Cubic ZnCuSi from first principles

ZnCuSi was derived from AuCuSi (F-43m) by replacing Au by Zn.

How was it computed?
Our DFT code relaxed the cell in r2SCAN, with our DFT code's soft PAW datasets, plane waves to 500 eV, Gaussian smearing of 0.1 eV. A copy was also relaxed with PBEsol (our DFT code).

Computing times, on virtual CPUs of a shared AMD EPYC server
Method | k-points | One run
r2SCAN (our DFT code) | 12×12×12 | 18 s on 1 CPU
PBEsol (our DFT code) | 12×12×12 | 14 s on 1 CPU
SCAN+rVV10 (VASP) | 12×12×12 | not given
r2SCAN+D3(BJ) (GPAW) | 12×12×12 | not given
HSE06 (our DFT code) | 10×10×10 | 26 s on 4 CPUs
HISS+SOC (our DFT code) | 10×10×10 | 78 s on 12 CPUs
One run is the wall time to compute the 3-atom cell from scratch, at fixed geometry with those k-points, plus any analysis of its bands, orbitals and charges, which differs between methods.

The plasma energy is the unscreened one, from the bands' slopes on the Fermi surface, which was sampled on a fine grid of its own, and not on the k-mesh. It is not the plasmon's energy, which is shifted by transitions between bands. Among metals that have been measured, Drude fits to optical data mostly come within 10% of such values for simple and noble metals. They are up to about 40% lower for transition metals and their compounds, and lower still for strongly correlated ones. The resistivity is only the part that phonons cause in a perfect, ordered crystal, by the Boltzmann equation with harmonic phonons and no thermal expansion. In tests, half of 74 compounds measured 1.1 to 2 times r2SCAN's value, or 1.2 to 2.1 times PBEsol's, in part from their defects. A quarter measured more, carbides often several times as much, and a few about a third less than was computed.

Where are the atoms?
The crystal is cubic (F-43m). Its primitive cell in POSCAR format:
ZnCuSi
1.0
0 2.8203 2.8203
2.8203 0 2.8203
2.8203 2.8203 0
Si Cu Zn
1 1 1
Direct
0.75 0.75 0.75
0 0 0
0.5 0.5 0.5

What does the calculation predict?
Property | Method and value
Formation energy (eV/atom) | r2SCAN gives 0.092, PBEsol gives 0.074
Volume per atom (Å³) | r2SCAN gives 14.96, PBEsol gives 14.76
Resistivity from phonons at 300 K (mean over directions), in μΩ cm | r2SCAN gives 6.87, PBEsol gives 6.77
Drude plasma energy (mean over directions), in eV | r2SCAN gives 7.94, PBEsol gives 7.92

It has no band gap in r2SCAN, and the states at the Fermi level are mainly Si p. It has none in HSE06 or HISS+SOC either.

What is known of its stability?
At 0 K, r2SCAN finds no imaginary vibration in a supercell of 192 atoms. In r2SCAN it is unstable against its elements.